Relaxed structures: In2Ga2N3As

In In2Ga2N3As, every N atom was replaced by P or Sb. Each began in the structure of In2Ga2N3As, and the atoms and the lattice relaxed within its symmetry.

In2Ga2N3As (P3m1), relaxed in optB86b-vdW (VASP):
{"group": "P3m1", "cell": {"a": 3.571, "c": 11.827}, "sites": [["As", "1a", 0, 0, 0.4398], ["Ga", "1c", "2/3", "1/3", 0.5372], ["Ga", "1c", "2/3", "1/3", 0.9915], ["In", "1a", 0, 0, 0.2142], ["In", "1a", 0, 0, 0.7624], ["N", "1a", 0, 0, 0.9475], ["N", "1c", "2/3", "1/3", 0.1565], ["N", "1c", "2/3", "1/3", 0.7008]]}

In2Ga2N3As (P3m1), relaxed in r2SCAN+D4 (our DFT code):
{"group": "P3m1", "cell": {"a": 3.552, "c": 11.654}, "sites": [["As", "1a", 0, 0, 0.4408], ["Ga", "1c", "2/3", "1/3", 0.5355], ["Ga", "1c", "2/3", "1/3", 0.9918], ["In", "1a", 0, 0, 0.2151], ["In", "1a", 0, 0, 0.7611], ["N", "1a", 0, 0, 0.9477], ["N", "1c", "2/3", "1/3", 0.1572], ["N", "1c", "2/3", "1/3", 0.7008]]}

In2Ga2N3As (P3m1), relaxed in OFR2 (VASP):
{"group": "P3m1", "cell": {"a": 3.556, "c": 11.706}, "sites": [["As", "1a", 0, 0, 0.4405], ["Ga", "1c", "2/3", "1/3", 0.5356], ["Ga", "1c", "2/3", "1/3", 0.9916], ["In", "1a", 0, 0, 0.2152], ["In", "1a", 0, 0, 0.7615], ["N", "1a", 0, 0, 0.9478], ["N", "1c", "2/3", "1/3", 0.1572], ["N", "1c", "2/3", "1/3", 0.7005]]}

In2Ga2N3As (P3m1), relaxed in HSE03 (our DFT code):
{"group": "P3m1", "cell": {"a": 3.561, "c": 11.695}, "sites": [["As", "1a", 0, 0, 0.4405], ["Ga", "1c", "2/3", "1/3", 0.5363], ["Ga", "1c", "2/3", "1/3", 0.9917], ["In", "1a", 0, 0, 0.2144], ["In", "1a", 0, 0, 0.7611], ["N", "1a", 0, 0, 0.947], ["N", "1c", "2/3", "1/3", 0.1572], ["N", "1c", "2/3", "1/3", 0.7017]]}

In2Ga2N3As (P3m1), relaxed in LDA (CP2K):
{"group": "P3m1", "cell": {"a": 3.527, "c": 11.678}, "sites": [["As", "1a", 0, 0, 0.4399], ["Ga", "1c", "2/3", "1/3", 0.5363], ["Ga", "1c", "2/3", "1/3", 0.9914], ["In", "1a", 0, 0, 0.2151], ["In", "1a", 0, 0, 0.7622], ["N", "1a", 0, 0, 0.9476], ["N", "1c", "2/3", "1/3", 0.1568], ["N", "1c", "2/3", "1/3", 0.7005]]}

In2Ga2P3As (P3m1), relaxed in r2SCAN (our DFT code):
{"group": "P3m1", "cell": {"a": 4.042, "c": 13.352}, "sites": [["As", "1a", 0, 0, 0.444], ["Ga", "1c", "2/3", "1/3", 0.5053], ["Ga", "1c", "2/3", "1/3", 0.9991], ["In", "1a", 0, 0, 0.2464], ["In", "1a", 0, 0, 0.7525], ["P", "1a", 0, 0, 0.9443], ["P", "1c", "2/3", "1/3", 0.1763], ["P", "1c", "2/3", "1/3", 0.6822]]}

In2Ga2P3As (P3m1), relaxed in PBEsol (our DFT code):
{"group": "P3m1", "cell": {"a": 4.028, "c": 13.297}, "sites": [["As", "1a", 0, 0, 0.4439], ["Ga", "1c", "2/3", "1/3", 0.5052], ["Ga", "1c", "2/3", "1/3", 0.9987], ["In", "1a", 0, 0, 0.2462], ["In", "1a", 0, 0, 0.7527], ["P", "1a", 0, 0, 0.9444], ["P", "1c", "2/3", "1/3", 0.1763], ["P", "1c", "2/3", "1/3", 0.6825]]}

In2Ga2P3As (P3m1), relaxed in HSE03 (our DFT code):
{"group": "P3m1", "cell": {"a": 4.052, "c": 13.361}, "sites": [["As", "1a", 0, 0, 0.4438], ["Ga", "1c", "2/3", "1/3", 0.5053], ["Ga", "1c", "2/3", "1/3", 0.9989], ["In", "1a", 0, 0, 0.246], ["In", "1a", 0, 0, 0.7523], ["P", "1a", 0, 0, 0.9441], ["P", "1c", "2/3", "1/3", 0.1767], ["P", "1c", "2/3", "1/3", 0.6828]]}

In2Ga2P3As (P3m1), relaxed in HSE06 (our DFT code):
{"group": "P3m1", "cell": {"a": 4.047, "c": 13.345}, "sites": [["As", "1a", 0, 0, 0.4438], ["Ga", "1c", "2/3", "1/3", 0.5052], ["Ga", "1c", "2/3", "1/3", 0.9989], ["In", "1a", 0, 0, 0.2461], ["In", "1a", 0, 0, 0.7523], ["P", "1a", 0, 0, 0.9441], ["P", "1c", "2/3", "1/3", 0.1767], ["P", "1c", "2/3", "1/3", 0.6828]]}

In2Ga2P3As (P3m1), relaxed in LDA (CP2K):
{"group": "P3m1", "cell": {"a": 3.999, "c": 13.221}, "sites": [["As", "1a", 0, 0, 0.4439], ["Ga", "1c", "2/3", "1/3", 0.5052], ["Ga", "1c", "2/3", "1/3", 0.9986], ["In", "1a", 0, 0, 0.2464], ["In", "1a", 0, 0, 0.7529], ["P", "1a", 0, 0, 0.9444], ["P", "1c", "2/3", "1/3", 0.1762], ["P", "1c", "2/3", "1/3", 0.6824]]}

In2Ga2Sb3As (P3m1), relaxed in r2SCAN (our DFT code):
{"group": "P3m1", "cell": {"a": 4.397, "c": 14.567}, "sites": [["As", "1a", 0, 0, 0.4433], ["Ga", "1c", "2/3", "1/3", 0.0031], ["Ga", "1c", "2/3", "1/3", 0.4907], ["In", "1a", 0, 0, 0.2612], ["In", "1a", 0, 0, 0.749], ["Sb", "1a", 0, 0, 0.9435], ["Sb", "1c", "2/3", "1/3", 0.1853], ["Sb", "1c", "2/3", "1/3", 0.6738]]}

In2Ga2Sb3As (P3m1), relaxed in PBEsol (our DFT code):
{"group": "P3m1", "cell": {"a": 4.376, "c": 14.492}, "sites": [["As", "1a", 0, 0, 0.4441], ["Ga", "1c", "2/3", "1/3", 0.003], ["Ga", "1c", "2/3", "1/3", 0.4897], ["In", "1a", 0, 0, 0.262], ["In", "1a", 0, 0, 0.749], ["Sb", "1a", 0, 0, 0.9434], ["Sb", "1c", "2/3", "1/3", 0.1854], ["Sb", "1c", "2/3", "1/3", 0.6734]]}

In2Ga2Sb3As (P3m1), relaxed in optB86b-vdW (VASP):
{"group": "P3m1", "cell": {"a": 4.413, "c": 14.639}, "sites": [["As", "1a", 0, 0, 0.4441], ["Ga", "1c", "2/3", "1/3", 0.0031], ["Ga", "1c", "2/3", "1/3", 0.4897], ["In", "1a", 0, 0, 0.262], ["In", "1a", 0, 0, 0.7491], ["Sb", "1a", 0, 0, 0.9433], ["Sb", "1c", "2/3", "1/3", 0.1853], ["Sb", "1c", "2/3", "1/3", 0.6734]]}

In2Ga2Sb3As (P3m1), relaxed in r2SCAN+D4 (our DFT code):
{"group": "P3m1", "cell": {"a": 4.377, "c": 14.515}, "sites": [["As", "1a", 0, 0, 0.4435], ["Ga", "1c", "2/3", "1/3", 0.0031], ["Ga", "1c", "2/3", "1/3", 0.4906], ["In", "1a", 0, 0, 0.2615], ["In", "1a", 0, 0, 0.7492], ["Sb", "1a", 0, 0, 0.9435], ["Sb", "1c", "2/3", "1/3", 0.1852], ["Sb", "1c", "2/3", "1/3", 0.6736]]}

In2Ga2Sb3As (P3m1), relaxed in OFR2 (VASP):
{"group": "P3m1", "cell": {"a": 4.365, "c": 14.464}, "sites": [["As", "1a", 0, 0, 0.4437], ["Ga", "1c", "2/3", "1/3", 0.0031], ["Ga", "1c", "2/3", "1/3", 0.4902], ["In", "1a", 0, 0, 0.2615], ["In", "1a", 0, 0, 0.7492], ["Sb", "1a", 0, 0, 0.9436], ["Sb", "1c", "2/3", "1/3", 0.1853], ["Sb", "1c", "2/3", "1/3", 0.6735]]}

In2Ga2Sb3As (P3m1), relaxed in HSE03 (our DFT code):
{"group": "P3m1", "cell": {"a": 4.406, "c": 14.576}, "sites": [["As", "1a", 0, 0, 0.4431], ["Ga", "1c", "2/3", "1/3", 0.003], ["Ga", "1c", "2/3", "1/3", 0.4909], ["In", "1a", 0, 0, 0.2609], ["In", "1a", 0, 0, 0.7489], ["Sb", "1a", 0, 0, 0.9433], ["Sb", "1c", "2/3", "1/3", 0.1856], ["Sb", "1c", "2/3", "1/3", 0.6743]]}

In2Ga2Sb3As (P3m1), relaxed in HSE06 (our DFT code):
{"group": "P3m1", "cell": {"a": 4.398, "c": 14.553}, "sites": [["As", "1a", 0, 0, 0.4431], ["Ga", "1c", "2/3", "1/3", 0.003], ["Ga", "1c", "2/3", "1/3", 0.4909], ["In", "1a", 0, 0, 0.2609], ["In", "1a", 0, 0, 0.7489], ["Sb", "1a", 0, 0, 0.9433], ["Sb", "1c", "2/3", "1/3", 0.1856], ["Sb", "1c", "2/3", "1/3", 0.6743]]}

In2Ga2Sb3As (P3m1), relaxed in LDA (CP2K):
{"group": "P3m1", "cell": {"a": 4.341, "c": 14.379}, "sites": [["As", "1a", 0, 0, 0.444], ["Ga", "1c", "2/3", "1/3", 0.0029], ["Ga", "1c", "2/3", "1/3", 0.49], ["In", "1a", 0, 0, 0.2617], ["In", "1a", 0, 0, 0.749], ["Sb", "1a", 0, 0, 0.9433], ["Sb", "1c", "2/3", "1/3", 0.1854], ["Sb", "1c", "2/3", "1/3", 0.6737]]}
